Crystal record: Ta4GeSi7 (P4mm)

Ta4GeSi7 was derived from W4GeSi7 (P4mm; itself made from WSi2 by substitution) by replacing W by Ta.

How was it computed?
r2SCAN: meta-GGA DFT (our DFT code), gave the structure
HSE06: hybrid DFT (our DFT code), relaxed for itself

Computing times, on virtual CPUs of a shared AMD EPYC server
Method | k-points | One run
r2SCAN (our DFT code) | 7×7×4 | 76 s on 1 CPU
r2SCAN+SOC (our DFT code) | 7×7×4 | 2 min on 1 CPU
MS-PBEl (VASP) | 7×7×4 | not given
HSE06 (our DFT code) | 7×7×4 | 82 s on 4 CPUs
HSE12s+SOC (our DFT code) | 7×7×4 | 4 min on 16 CPUs
One run is the wall time to compute the 12-atom cell from scratch, at fixed geometry with those k-points, plus any analysis of its bands, orbitals and charges, which differs between methods.

The resistivity is only the part that phonons cause in a perfect, ordered crystal, by the Boltzmann equation with harmonic phonons and no thermal expansion. In tests, half of 74 compounds measured 1.1 to 2 times r2SCAN's value, or 1.2 to 2.1 times PBEsol's, in part from their defects. A quarter measured more, carbides often several times as much, and a few about a third less than was computed. Spin-orbit coupling is left out, and can matter with Ta: in tests with Ta, W, Re, Ir and Pt, leaving it out put the resistivity 4 to 36% low. The mean over directions is the inverse of the mean conductivity, and is near a polycrystal's value. HSE06 tends to make a metal's bands too wide and its moments too large, so a GGA is often nearer to measurement.

Where are the atoms?
The crystal is tetragonal (P4mm). Its primitive cell in fractional coordinates:
a, b, c = 4.637, 4.637, 8.199 Å; α, β, γ = 90°, 90°, 90°
Si 0 0.5 0.6682
Si 0 0.5 0.3352
Si 0 0 0.8286
Si 0.5 0.5 0.1671
Si 0.5 0.5 0.8311
Si 0.5 0 0.6682
Si 0.5 0 0.3352
Ge 0 0 0.169
Ta 0 0.5 0.9977
Ta 0 0 0.5021
Ta 0.5 0.5 0.4999
Ta 0.5 0 0.9977

What does the calculation predict?
Property | r2SCAN | HSE06
Formation energy (eV/atom) | −0.340 | −0.412
Volume per atom (Å³) | 14.69 | 14.67
Resistivity from phonons at 300 K (mean over directions), in μΩ cm | 10.4 | n/a

It has no band gap in r2SCAN, and the states at the Fermi level are mainly Ta d and Si p. It has none in HSE06 or HSE12s+SOC either.

What is known of its stability?
At 0 K, r2SCAN finds no imaginary vibration in a supercell of 216 atoms.